Relaxed structures: Mn2FeNi9

Biaxial strain was applied to Mn2FeNi9 in the (001) plane. Positive strain is tensile. The atoms and the rest of the lattice relaxed, so that the only stress is the imposed one.

Mn2FeNi9 (Cmmm), -2% biaxial strain in the (001) plane, spin-polarized, relaxed in PBEsol (Quantum ESPRESSO):
{"group": "Cmmm", "cell": {"a": 4.849, "b": 14.558, "c": 3.584}, "sites": [["Fe", "2a", 0, 0, 0], ["Mn", "4i", 0, 0.3327, 0], ["Ni", "2b", 0, 0.5, 0], ["Ni", "4f", 0.25, 0.25, 0.5], ["Ni", "4i", 0, 0.1652, 0], ["Ni", "8q", 0.2485, 0.0826, 0.5]]}

Mn2FeNi9 (Cmmm), -1% biaxial strain in the (001) plane, spin-polarized, relaxed in PBEsol (Quantum ESPRESSO):
{"group": "Cmmm", "cell": {"a": 4.899, "b": 14.706, "c": 3.545}, "sites": [["Fe", "2a", 0, 0, 0], ["Mn", "4i", 0, 0.3328, 0], ["Ni", "2b", 0, 0.5, 0], ["Ni", "4f", 0.25, 0.25, 0.5], ["Ni", "4i", 0, 0.1652, 0], ["Ni", "8q", 0.2483, 0.0825, 0.5]]}

Mn2FeNi9 (Cmmm), +1% biaxial strain in the (001) plane, spin-polarized, relaxed in PBEsol (Quantum ESPRESSO):
{"group": "Cmmm", "cell": {"a": 4.998, "b": 15.003, "c": 3.467}, "sites": [["Fe", "2a", 0, 0, 0], ["Mn", "4i", 0, 0.3329, 0], ["Ni", "2b", 0, 0.5, 0], ["Ni", "4f", 0.25, 0.25, 0.5], ["Ni", "4i", 0, 0.1652, 0], ["Ni", "8q", 0.2478, 0.0822, 0.5]]}

Mn2FeNi9 (Cmmm), +2% biaxial strain in the (001) plane, spin-polarized, relaxed in PBEsol (Quantum ESPRESSO):
{"group": "Cmmm", "cell": {"a": 5.047, "b": 15.152, "c": 3.427}, "sites": [["Fe", "2a", 0, 0, 0], ["Mn", "4i", 0, 0.333, 0], ["Ni", "2b", 0, 0.5, 0], ["Ni", "4f", 0.25, 0.25, 0.5], ["Ni", "4i", 0, 0.1653, 0], ["Ni", "8q", 0.2475, 0.0821, 0.5]]}

Mn2FeNi9 (Cmmm), +2% biaxial strain in the (001) plane, other dimensions held, spin-polarized, relaxed in PBEsol (Quantum ESPRESSO):
{"group": "Cmmm", "cell": {"a": 5.047, "b": 15.152, "c": 3.507}, "sites": [["Fe", "2a", 0, 0, 0], ["Mn", "4i", 0, 0.3329, 0], ["Ni", "2b", 0, 0.5, 0], ["Ni", "4f", 0.25, 0.25, 0.5], ["Ni", "4i", 0, 0.1651, 0], ["Ni", "8q", 0.2475, 0.0821, 0.5]]}
